Computed properties of HfRhPdZn (I-4m2)

HfRhPdZn was built from HfRhNiZn (I-4m2) by replacing Ni by Pd.

Method
r2SCAN: meta-GGA DFT (our DFT code), gave the structure
HSE06: hybrid DFT (our DFT code), relaxed for itself

Computing times, on virtual CPUs of a shared AMD EPYC server
Method | k-points | One run
r2SCAN (our DFT code) | 12×12×12 | 65 s on 1 CPU
mBEEF (VASP) | 12×12×12 | not given
SCAN (VASP) | 12×12×12 | not given
HSE06 (our DFT code) | 10×10×10 | 64 s on 8 CPUs
One run is the wall time to compute the 4-atom cell from scratch, at fixed geometry with those k-points, plus any analysis of its bands, orbitals and charges, which differs between methods.

The plasma energy is the unscreened one, from the bands' slopes on the Fermi surface, which was sampled on a fine grid of its own, and not on the k-mesh. It is not the plasmon's energy, which is shifted by transitions between bands. Among metals that have been measured, Drude fits to optical data mostly come within 10% of such values for simple and noble metals. They are up to about 40% lower for transition metals and their compounds, and lower still for strongly correlated ones. The mean over directions is a root mean square, and can be far from the value in any one direction: here the values in the basal plane and along c differ by a factor of up to 2.7. Spin-orbit coupling can matter with Hf: in tests on metals with 5d elements, it lowered the plasma energy by 5% typically and 17% at most. The product ρλ of resistivity and mean free path follows from the Fermi surface alone, which was sampled on a fine grid of its own, and not on the k-mesh. It assumes one mean free path λ for all electrons, and gives neither ρ nor λ by itself. The smaller it is, the less resistivity a thin film's or wire's surfaces add. As a guide to real films it is rough: among metals that have been measured, fits to resistivity against thickness match it for some, and are larger for most, at times tenfold. The mean over directions is a harmonic one, and can be far from the value in any one direction: here the values in the basal plane and along c differ by a factor of up to 7.2. Spin-orbit coupling can matter with Hf: in tests on W and Pt, it raised ρλ by 10 to 25%. HSE06 tends to make a metal's bands too wide and its moments too large, so a GGA is often nearer to measurement.

Structure
The crystal is tetragonal (I-4m2). Its primitive cell in extended XYZ format, in Å:
4
Lattice="-2.076 2.076 3.5866 2.076 -2.076 3.5866 2.076 2.076 -3.5866" pbc="T T T"
Pd 2.076 0 1.793
Zn 0 0 3.587
Rh 0 2.076 1.793
Hf 0 0 0

Stability
At 0 K, HSE06 finds no imaginary vibration at the zone centre.

Properties
Formation energy (eV/atom): r2SCAN gives −0.788, HSE06 gives −0.915
Volume per atom (Å³): r2SCAN gives 15.46, HSE06 gives 15.54
Drude plasma energy (mean over directions), in eV: r2SCAN gives 5.02
Resistivity times mean free path, ρλ (mean over directions), in 10⁻¹⁶ Ω m²: r2SCAN gives 14.2

It has no band gap in r2SCAN. It has none in HSE06 either. The machine-learned potential SevenNet-l3i5 has no result, as it relaxes the parent to another structure.